Relaxed structures: Al4SiO8

Films of Al4SiO8 with (001) faces were cut to different thicknesses. Each has the bulk's composition, and bare surfaces. Indices refer to the conventional cell of the ordered crystal (C2/m). The in-plane lattice was held at the bulk's, and all atoms relaxed.

Al4SiO8 (C2/m), relaxed in PBE (VASP):
{"group": "C2/m", "cell": {"a": 11.901, "b": 2.884, "c": 9.116, "beta": 125.48}, "sites": [["Al", "4i", 0.038, 0.5, 0.7188], ["Al", "4i", 0.2416, 0, 0.6406], ["O", "4i", 0.0568, 0.5, 0.9267], ["O", "4i", 0.1113, 0, 0.6978], ["O", "4i", 0.1446, 0.5, 0.4618], ["O", "4i", 0.158, 0, 0.2114], ["Si", "2a", 0, 0, 0]]}

The (001) surface of Al4SiO8 (C2/m), 7.4 Å film, relaxed in PBE (VASP):
13
Lattice="2.8836 0 0 -1.4418 5.95 0 0 0 19.8562" pbc="T T F"
O 1.442 5.389 6.582
O 0 2.693 7.205
Al 1.442 3.829 7.346
Al 0 0.833 7.63
O 1.442 0.683 8.691
O 1.442 4.464 9.093
Si 0 5.295 9.928
O 0 0.176 10.764
O 0 3.957 11.165
Al 1.442 3.807 12.226
Al 0 0.811 12.51
O 1.442 1.947 12.651
O 1.442 5.201 13.274

The (001) surface of Al4SiO8 (C2/m), 14.8 Å film, relaxed in PBE (VASP):
26
Lattice="2.8836 0 0 -1.4418 5.95 0 0 0 27.2796" pbc="T T F"
O 1.442 5.371 6.566
O 0 2.718 7.212
Al 1.442 3.845 7.387
Al 0 0.85 7.558
O 1.442 0.693 8.592
O 1.442 4.48 9.162
Si 0 5.409 9.925
O 0 0.416 10.594
O 0 4.478 11.413
Al 0 1.319 12.094
O 1.442 2.291 12.228
Al 1.442 4.153 12.552
O 0 0.046 13.374
O 0 3.939 13.905
Al 0 5.782 14.727
O 1.442 1.694 15.052
Al 0 2.666 15.185
O 1.442 5.457 15.867
O 0 3.569 16.686
Si 1.442 4.526 17.355
O 0 5.455 18.118
O 1.442 3.292 18.688
Al 0 3.135 19.721
Al 1.442 0.14 19.893
O 0 1.267 20.068
O 0 4.564 20.713

The (001) surface of Al4SiO8 (C2/m), 22.3 Å film, relaxed in PBE (VASP):
39
Lattice="2.8836 0 0 -1.4418 5.95 0 0 0 34.7029" pbc="T T F"
O 1.442 5.37 6.562
O 0 2.719 7.208
Al 1.442 3.845 7.384
Al 0 0.85 7.552
O 1.442 0.693 8.584
O 1.442 4.481 9.161
Si 0 5.414 9.921
O 0 0.425 10.583
O 0 4.492 11.416
Al 0 1.34 12.075
O 1.442 2.306 12.215
Al 1.442 4.159 12.556
O 0 0.075 13.357
O 0 3.947 13.907
Al 0 5.815 14.689
O 1.442 1.729 15.092
Al 0 2.718 15.243
O 1.442 5.416 15.789
O 0 3.582 16.795
Si 1.442 4.64 17.351
O 0 5.698 17.908
O 1.442 3.864 18.914
Al 1.442 0.612 19.46
O 0 1.6 19.61
Al 0 3.465 20.014
O 0 5.333 20.796
O 1.442 3.255 21.346
Al 1.442 5.121 22.147
O 0 1.024 22.488
Al 1.442 1.99 22.628
O 0 4.788 23.287
O 1.442 2.905 24.12
Si 0 3.866 24.782
O 1.442 4.798 25.542
O 0 2.637 26.119
Al 1.442 2.479 27.151
Al 1.442 5.435 27.319
O 1.442 0.611 27.495
O 1.442 3.91 28.141
